Relaxed structures: Ti2O

Biaxial strain was applied to Ti2O in the (0001) plane. Positive strain is tensile. The atoms and the rest of the lattice relaxed, so that the only stress is the imposed one.

Ti2O (P-3m1), -1.5% biaxial strain in the (0001) plane, relaxed in PBE (VASP):
{"group": "P-3m1", "cell": {"a": 2.935, "c": 4.859}, "sites": [["O", "1a", 0, 0, 0], ["Ti", "2d", "1/3", "2/3", 0.7308]]}

Ti2O (P-3m1), -3% biaxial strain in the (0001) plane, relaxed in PBE (VASP):
{"group": "P-3m1", "cell": {"a": 2.89, "c": 4.91}, "sites": [["O", "1a", 0, 0, 0], ["Ti", "2d", "1/3", "2/3", 0.7287]]}

Ti2O (P-3m1), -4.5% biaxial strain in the (0001) plane, relaxed in PBE (VASP):
{"group": "P-3m1", "cell": {"a": 2.845, "c": 4.96}, "sites": [["O", "1a", 0, 0, 0], ["Ti", "2d", "1/3", "2/3", 0.727]]}

Ti2O (P-3m1), -4.5% biaxial strain in the (0001) plane, other dimensions held, relaxed in PBE (VASP):
{"group": "P-3m1", "cell": {"a": 2.845, "c": 4.809}, "sites": [["O", "1a", 0, 0, 0], ["Ti", "2d", "1/3", "2/3", 0.7277]]}
